Na2CuNiF6 (P4mm)

The starting structure is that of K2MgCuF6 (P4/mmm), with Mg replaced by Ni, and K replaced by Na.

Method
VASP relaxed the atoms and the lattice in PBE+U, with PBE PAW potentials (F, Na_pv, Ni_pv, Cu), a 520 eV cutoff, Gaussian smearing of 0.05 eV, U = 6.2 eV on Ni d and 6×6×2 k-points along the computed cell's own vectors. r2SCAN was run once at that geometry, with no U, from the same starting spins. The spins are collinear and spin–orbit coupling is left out, so no moment has an orbital part. An atom's moment is the part within a sphere round it, so the atoms' moments needn't add up to the cell's. In a test, such moments on V to Ni lay typically 0.2 to 0.4 μB from measured ordered moments. In a test, a search of spin orders like the one below ended with antiparallel spins for three in four known antiferromagnets, and with parallel ones for seven in eight ferromagnets.

Computing times, on virtual CPUs of a shared Intel Xeon server
Method | k-points | Work | Runs | Total CPU time
PBE+U (VASP) | 6×6×2 | 1 cell of 20 atoms, relaxed | 21 | 12 h
r2SCAN (VASP) | 6×6×2 | 1 cell of 20 atoms, fixed geometry | 1 | 2 h
A total includes any relaxation, mostly from another method's geometry, and further runs for band edges, spin states, other properties or references, whose cells and meshes can differ.

A machine-learned potential finds that the relaxed structure, once disturbed, distorts and gains about 62 meV per atom or more. The relaxed crystal lies within 0.1 Å of the higher symmetry P4/mmm. In a test of crystals so near a higher symmetry, about one in twenty had stopped over 1 meV per atom short of its minimum. In a metal, r2SCAN tends to overstate moments. The PBE+U formation energy is against the pure elements, each relaxed by the same method but with no U on Ni. It includes the fitted corrections of Wang et al. (2021) that the Materials Project uses: −0.462 eV for each F and −2.541 eV for each Ni. In a test on known compounds, such values lay typically 0.05 eV per atom from measured enthalpies, and over 0.18 in one case of ten. It doesn't show whether the crystal is stable against other compounds.

Structure
The crystal is tetragonal (P4mm). Its 20-atom cell in extended XYZ format, in Å:
20
Lattice="4.0042 0 0 0 4.0042 0 0 0 15.9351" pbc="T T T"
F 0 0 1.992
F 0 0 5.976
F 0 2.002 15.926
F 0 2.002 3.992
F 2.002 0 15.926
F 2.002 0 3.992
F 0 0 9.959
F 0 0 13.943
F 0 2.002 7.958
F 0 2.002 11.959
F 2.002 0 7.958
F 2.002 0 11.959
Na 2.002 2.002 1.966
Na 2.002 2.002 6.004
Na 2.002 2.002 9.933
Na 2.002 2.002 13.972
Ni 0 0 3.988
Ni 0 0 11.956
Cu 0 0 15.931
Cu 0 0 7.963

Spin moments in μB, in the same order of atoms:
PBE+U: 0.06 −0.02 0.08 0.04 0.08 0.04 −0.06 0.02 −0.08 −0.04 −0.08 −0.04 0.00 0.00 0.00 0.00 1.85 −1.85 0.73 −0.73
r2SCAN: 0.06 −0.01 0.08 0.06 0.08 0.06 −0.06 0.01 −0.08 −0.06 −0.08 −0.06 0.00 0.00 0.00 0.00 1.76 −1.76 0.75 −0.75

Results
Net spin moment of the 20-atom cell: PBE+U gives 0.00 μB, r2SCAN gives 0.01 μB
Formation energy: PBE+U gives −2.409 eV/atom
Volume: PBE+U gives 12.77 Å³ per atom

In PBE+U the state given has antiparallel spins that cancel, and no gap or one of under 0.1 eV. Its spins started with sizes of 3 μB on Ni and 1 μB on Cu. The cell was doubled to hold this order. The crystal was first relaxed from a start with parallel spins, and two other patterns of signs were then tried at that geometry. The lower lay 20 meV per atom of Cu or Ni below the first state, so it was relaxed in its turn and is the one given. The first had parallel spins, with a net moment of 5.95 μB for this cell. An order that wasn't tried may lie lower. The relaxation kept the symmetry of the atoms and their starting spins. Any distortions of under 0.02 Å were then averaged out. The crystal started in the space group P4/mmm and ended in P4mm. That change may belong to this one state at 0 K, and need not be seen in a sample.